Tetragonal CsLaPb2O6 from first principles

CsLaPb2O6 was modelled from CsLaSn2O6 (P4/mmm; itself made from BaTiO3 by substitution) by replacing Sn by Pb.

The geometry is from r2SCAN (VASP, 520 eV cutoff) under symmetry constraints. Values from the machine-learned potential SevenNet-0 follow a separate relaxation.

Computing times, on virtual CPUs of a shared Intel Xeon server
Method | k-points | One run
r2SCAN (VASP) | 8×8×4 | 3.5 min on 2 CPUs
rSCAN (VASP) | 8×8×4 | 4.7 min on 2 CPUs
HSE06 (VASP) | 5×5×2 | 4.7 min on 12 CPUs
SevenNet-0 | n/a | under 1 s on 1 CPU
One run is the wall time to compute the 10-atom cell from scratch, at fixed geometry with those k-points, plus any analysis of its bands, orbitals and charges, which differs between methods.

A machine-learned potential finds that this structure, once disturbed, distorts and gains at least 34 meV per atom. The density of states is a broadened average over interpolated bands, and can be 20% or more from the value at the Fermi level itself.

The crystal is tetragonal (P4/mmm). Its primitive cell in POSCAR format:
CsLaPb2O6
1.0
0 4.2604 0
0 0 4.2604
8.6252 0 0
O Pb Cs La
6 2 1 1
Direct
0 0 0
0.5 0 0.801
0 0.5 0.801
0 0 0.5
0.5 0 0.199
0 0.5 0.199
0 0 0.7501
0 0 0.2499
0.5 0.5 0.5
0.5 0.5 0

Property | Method and value
Formation energy (eV/atom) | r2SCAN gives −1.794, SevenNet-0 gives −1.599
Volume per atom (Å³) | r2SCAN gives 15.66, SevenNet-0 gives 16.15
Bulk modulus (GPa) | SevenNet-0 gives 104
Density of states at E_F (states/eV per atom) | r2SCAN gives 0.22

It has no band gap in r2SCAN, and the states at the Fermi level are mainly O p.

At 0 K, SevenNet-0 finds it unstable, with imaginary vibration at the zone centre (down to 102i cm⁻¹).